Relaxed structures: SnS2

The amount of Ga in strained SnS2 was varied, by putting it in place of one Sn atom in cells of 27, 18 and 12 atoms. In each cell the atoms and the lattice normal to the strained plane relaxed.

Ga substituting for Sn in SnS2 (P-3m1), under +1.6% of biaxial strain in the (0001) plane, 11.1% Ga, relaxed in PBE+D3(BJ):
{"group": "R-3m", "cell": {"a": 11.184, "c": 16.491}, "sites": [["Ga", "3a", 0, 0, 0], ["S", "18h", 0.1076, 0.2152, 0.9142], ["S", "18h", 0.1099, 0.555, 0.912], ["S", "18h", 0.1106, 0.2213, 0.5792], ["Sn", "6c", 0, 0, 0.3318], ["Sn", "18f", 0, 0.3302, 0]]}

Ga substituting for Sn in SnS2 (P-3m1), under +1.6% of biaxial strain in the (0001) plane, 16.7% Ga, relaxed in PBE+D3(BJ):
{"group": "P-31m", "cell": {"a": 6.457, "c": 10.776}, "sites": [["Ga", "1a", 0, 0, 0], ["S", "6k", 0, 0.3229, 0.8711], ["S", "6k", 0, 0.3336, 0.3646], ["Sn", "1b", 0, 0, 0.5], ["Sn", "2c", "1/3", "2/3", 0], ["Sn", "2d", "1/3", "2/3", 0.5]]}

Ga substituting for Sn in SnS2 (P-3m1), under +1.6% of biaxial strain in the (0001) plane, 25% Ga, relaxed in PBE+D3(BJ):
{"group": "C2/m", "cell": {"a": 10.564, "b": 7.456, "c": 8.264, "beta": 128.62}, "sites": [["Ga", "2a", 0, 0, 0], ["S", "4i", 0.0309, 0.5, 0.3357], ["S", "4i", 0.0309, 0, 0.3273], ["S", "8j", 0.2114, 0.2426, 0.1587], ["Sn", "2b", 0, 0.5, 0], ["Sn", "4f", 0.25, 0.25, 0.5]]}
